Relaxed structures: Ba2TiRuO6

Hydrostatic pressure was applied to Ba2TiRuO6. The atoms and the lattice relaxed at each pressure.

Ba2TiRuO6 (P4/mmm), at 2 GPa, spin-polarized, relaxed in PBE (VASP):
{"group": "P4/mmm", "cell": {"a": 4.003, "c": 8.083}, "sites": [["Ba", "2g", 0, 0, 0.2481], ["O", "2e", 0, 0.5, 0.5], ["O", "2f", 0, 0.5, 0], ["O", "2h", 0.5, 0.5, 0.246], ["Ru", "1d", 0.5, 0.5, 0.5], ["Ti", "1c", 0.5, 0.5, 0]]}

Ba2TiRuO6 (P4/mmm), at 4 GPa, spin-polarized, relaxed in PBE (VASP):
{"group": "P4/mmm", "cell": {"a": 3.989, "c": 8.051}, "sites": [["Ba", "2g", 0, 0, 0.2482], ["O", "2e", 0, 0.5, 0.5], ["O", "2f", 0, 0.5, 0], ["O", "2h", 0.5, 0.5, 0.246], ["Ru", "1d", 0.5, 0.5, 0.5], ["Ti", "1c", 0.5, 0.5, 0]]}

Ba2TiRuO6 (P4/mmm), at 6 GPa, spin-polarized, relaxed in PBE (VASP):
{"group": "P4/mmm", "cell": {"a": 3.975, "c": 8.02}, "sites": [["Ba", "2g", 0, 0, 0.2483], ["O", "2e", 0, 0.5, 0.5], ["O", "2f", 0, 0.5, 0], ["O", "2h", 0.5, 0.5, 0.2461], ["Ru", "1d", 0.5, 0.5, 0.5], ["Ti", "1c", 0.5, 0.5, 0]]}
